Trigonal LuScSe2 from first principles

This crystal was modelled from YScSe2 (R-3m) by replacing Y by Lu.

Method
Our DFT code relaxed the cell in PBEsol, with our DFT code's soft PAW datasets, plane waves to 420 eV, Gaussian smearing of 0.1 eV. A copy was also relaxed with the machine-learned potential PET-MAD-S 1.6.

Computing times, on virtual CPUs of a shared AMD EPYC server
Method | k-points | One run
PBEsol (our DFT code) | 11×11×11 | 42 s on 1 CPU
r2SCAN (our DFT code) | 11×11×11 | 72 s on 1 CPU
MS-B86bl (VASP) | 11×11×11 | not given
HSE06 (our DFT code) | 9×9×9 | 49 s on 6 CPUs
HISS (our DFT code) | 9×9×9 | 54 s on 6 CPUs
PET-MAD-S 1.6 | n/a | under 1 s on 1 CPU
One run is the wall time to compute the 4-atom cell from scratch, at fixed geometry with those k-points, plus any analysis of its bands, orbitals and charges, which differs between methods.

The plasma energy is the unscreened one, from the bands' slopes on the Fermi surface, which was sampled on a fine grid of its own, and not on the k-mesh. It is not the plasmon's energy, which is shifted by transitions between bands. Among metals that have been measured, Drude fits to optical data mostly come within 10% of such values for simple and noble metals. They are up to about 40% lower for transition metals and their compounds, and lower still for strongly correlated ones. The mean over directions is a root mean square. The product ρλ of resistivity and mean free path follows from the Fermi surface alone, which was sampled on a fine grid of its own, and not on the k-mesh. It assumes one mean free path λ for all electrons, and gives neither ρ nor λ by itself. The smaller it is, the less resistivity a thin film's or wire's surfaces add. As a guide to real films it is rough: among metals that have been measured, fits to resistivity against thickness match it for some, and are larger for most, at times tenfold. The mean over directions is a harmonic one.

Structure
The crystal is trigonal (R-3m). Its primitive cell in POSCAR format:
LuScSe2
1.0
1.9379 3.3565 0
-1.9379 3.3565 0
0 -2.2377 6.3133
Sc Se Lu
1 2 1
Direct
0.5 0.5 0.5
0.2473 0.2473 0.742
0.7527 0.7527 0.258
0 0 0

Properties
Formation energy (eV/atom): PBEsol gives −1.652, PET-MAD-S 1.6 gives −1.831
Volume per atom (Å³): PBEsol gives 20.53, PET-MAD-S 1.6 gives 21.27
Drude plasma energy (mean over directions), in eV: PBEsol gives 5.98
Resistivity times mean free path, ρλ (mean over directions), in 10⁻¹⁶ Ω m²: PBEsol gives 10.5

It has no band gap in PBEsol, and the states at the Fermi level are mainly Sc d and Lu d. It has none in HSE06 or HISS either.

Stability
At 0 K, PBEsol finds an imaginary vibration in a supercell of 256 atoms, which may only come from too few k-points, though PBEsol in the program VASP finds no imaginary vibration at the zone centre.